Relaxed structures: TiRuO4

The amount of N in TiRuO4 was varied, by putting it in place of one O atom (next to 1 Ru and 2 Ti) in cells of 24 and 12 atoms. In each cell the atoms and the lattice relaxed.

TiRuO4 (P-421m), relaxed in r2SCAN (VASP):
{"group": "P-42_1m", "cell": {"a": 4.611, "c": 5.913}, "sites": [["O", "4e", 0.2026, 0.7026, 0.8751], ["O", "4e", 0.2038, 0.7038, 0.3704], ["Ru", "2c", 0, 0.5, 0.617], ["Ti", "2c", 0, 0.5, 0.1134]]}

N substituting for O (next to 1 Ru and 2 Ti) in TiRuO4 (P-421m), 6.25% N, relaxed in r2SCAN (VASP):
24
Lattice="4.6115 4.6115 0 4.6611 -4.6611 0.0055 -4.6398 0.0283 -5.9181" pbc="T T T"
O 0.941 -1.405 -5.207
Ti 2.389 -0.083 -5.21
O -0.981 1.39 -5.21
O 3.711 1.365 -5.207
O 0.916 3.287 -5.21
Ti -2.239 -0.067 -5.029
O 1.362 0.944 -3.751
O 1.394 -3.7 -3.717
Ru 0.059 -2.364 -3.664
O -1.323 -0.983 -3.698
O 3.237 -0.932 -3.727
Ru -0.023 2.329 -3.663
O 3.717 -3.267 -2.213
O 0.961 -1.426 -2.182
O 5.572 -1.411 -2.213
Ru 6.957 -0.04 -2.241
O 3.732 1.345 -2.182
Ru 2.195 0.111 -2.145
N 1.333 0.973 -0.953
Ti 4.527 -2.221 -0.656
O 3.206 -0.9 -0.728
O 6.032 0.885 -0.711
Ti 4.677 2.24 -0.697
O 3.242 3.675 -0.737

N substituting for O (next to 1 Ru and 2 Ti) in TiRuO4 (P-421m), 6.25% N, relaxed in PBE (VASP):
24
Lattice="4.6586 4.6586 0 4.7116 -4.7116 0.0063 -4.6891 0.0305 -5.916" pbc="T T T"
O 0.946 -1.413 -5.197
Ti 2.438 -0.109 -5.2
O -0.986 1.403 -5.206
O 3.742 1.384 -5.197
O 0.927 3.315 -5.206
Ti -2.271 -0.058 -5.014
O 1.401 -3.73 -3.722
Ru 0.051 -2.381 -3.656
O -1.336 -0.994 -3.695
O 3.278 -0.949 -3.736
O 1.374 0.956 -3.742
Ru -0.014 2.343 -3.666
O 3.752 -3.305 -2.223
O 0.969 -1.428 -2.179
O 5.635 -1.423 -2.223
Ru 7.029 -0.041 -2.25
O 3.757 1.361 -2.179
Ru 2.216 0.113 -2.141
N 1.338 0.991 -0.946
O 3.24 -0.911 -0.728
O 6.096 0.892 -0.73
Ti 4.748 2.239 -0.696
O 3.269 3.719 -0.741
Ti 4.574 -2.245 -0.645

N substituting for O (next to 1 Ru and 2 Ti) in TiRuO4 (P-421m), 12.5% N, relaxed in r2SCAN (VASP):
12
Lattice="0.0492 -4.6447 0.0056 4.6447 -0.0492 0.0056 0.0069 -0.0069 5.9661" pbc="T T T"
O 3.738 -3.305 0.701
O 0.958 -1.391 0.695
Ti 2.439 -0.142 0.889
O 1.443 -3.74 2.161
O 3.301 -1.003 2.227
Ru 0.075 -2.372 2.263
Ru 2.274 -4.572 3.838
O 3.797 -3.297 3.763
O 0.95 -1.45 3.757
N 1.411 -3.709 5.036
O 3.236 -0.938 5.234
Ti 4.583 -2.285 5.299

N substituting for O (next to 1 Ru and 2 Ti) in TiRuO4 (P-421m), 12.5% N, relaxed in PBE (VASP):
12
Lattice="0.0433 -4.6872 0.0094 4.6872 -0.0433 0.0094 0.0118 -0.0118 5.9711" pbc="T T T"
O 3.77 -3.333 0.717
O 0.967 -1.405 0.708
Ti 2.463 -0.141 0.893
O 1.446 -3.768 2.167
O 3.336 -1.014 2.225
Ru 0.073 -2.395 2.267
Ru 2.297 -4.619 3.836
O 3.824 -3.324 3.767
O 0.958 -1.459 3.757
N 1.416 -3.738 5.036
O 3.268 -0.946 5.244
Ti 4.635 -2.313 5.322
